Crystal record: TbSeVO6 (P-31c)

The starting structure is that of DyCrTeO6 (P-31c), with Dy replaced by Tb, Cr replaced by V, and Te replaced by Se.

Method
VASP relaxed the atoms and the lattice in PBE+U, with PBE PAW potentials (O, V_pv, Se, Tb_3), a 520 eV cutoff, Gaussian smearing of 0.05 eV, U = 3.25 eV on V d and 5×5×2 k-points along the computed cell's own vectors. r2SCAN was run once at that geometry, with no U, from the same starting spins. The spins are collinear and spin–orbit coupling is left out, so no moment has an orbital part. An atom's moment is the part within a sphere round it, so the atoms' moments needn't add up to the cell's.

Computing times, on virtual CPUs of a shared Intel Xeon server
Method | k-points | Work | Runs | Total CPU time
PBE+U (VASP) | 5×5×2 | 1 cell of 18 atoms, relaxed | 5 | 24 min
r2SCAN (VASP) | 5×5×2 | 1 cell of 18 atoms, fixed geometry | 1 | 15 min
A total includes any relaxation, mostly from another method's geometry, and further runs for band edges, spin states, other properties or references, whose cells and meshes can differ.

A machine-learned potential finds that the relaxed structure, once disturbed, distorts and gains about 68 meV per atom or more. The 4f electrons of Tb are frozen in the core, as in Tb³⁺, so no computed moment includes theirs. By Hund's rules the free ion has 9 μB, from spin and orbit together, and a crystal's field can lower that. The PBE+U formation energy is against the pure elements, each relaxed by the same method but with no U on V. It includes the fitted corrections of Wang et al. (2021) that the Materials Project uses: −0.687 eV for each O and −1.700 eV for each V. In a test on known compounds, such values lay typically 0.05 eV per atom from measured enthalpies, and over 0.18 in one case of ten. It doesn't show whether the crystal is stable against other compounds.

Structure
The crystal is trigonal (P-31c). Its 18-atom cell in fractional coordinates:
a, b, c = 5.137, 5.137, 9.802 Å; α, β, γ = 90°, 90°, 120°
O 0.6312 0.6447 0.3587
O 0.0136 0.3688 0.3587
O 0.3553 0.9864 0.3587
O 0.3688 0.3553 0.6413
O 0.9864 0.6312 0.6413
O 0.6447 0.0136 0.6413
O 0.3553 0.3688 0.1413
O 0.0136 0.6447 0.1413
O 0.6312 0.9864 0.1413
O 0.6447 0.6312 0.8587
O 0.9864 0.3553 0.8587
O 0.3688 0.0136 0.8587
V 0.3333 0.6667 0.25
V 0.6667 0.3333 0.75
Se 0.3333 0.6667 0.75
Se 0.6667 0.3333 0.25
Tb 0 0 0.5
Tb 0 0 0

Spin moments in μB, without the 4f electrons of Tb, in the same order of atoms:
PBE+U: 0.00 0.00 0.00 0.00 0.00 0.00 0.00 0.00 0.00 0.00 0.00 0.00 0.00 0.00 0.00 0.00 0.00 0.00
r2SCAN: 0.00 0.00 0.00 0.00 0.00 0.00 0.00 0.00 0.00 0.00 0.00 0.00 0.00 0.00 0.00 0.00 0.00 0.00

Results
Net spin moment of the 18-atom cell, without the 4f electrons of Tb: PBE+U gives 0.00 μB, r2SCAN gives 0.00 μB
Formation energy: PBE+U gives −2.356 eV/atom
Volume: PBE+U gives 12.44 Å³ per atom

In PBE+U the state given has no atom with a moment of 0.1 μB or more, and a gap at the computed k-points. Its spins started with sizes of 3 μB on V. The crystal was first relaxed from a start with parallel spins, and one other pattern of signs was then tried at that geometry. That ended with much the same moments as the first. An order that wasn't tried may lie lower. The relaxation kept the symmetry of the atoms and their starting spins. Any distortions of under 0.02 Å were then averaged out.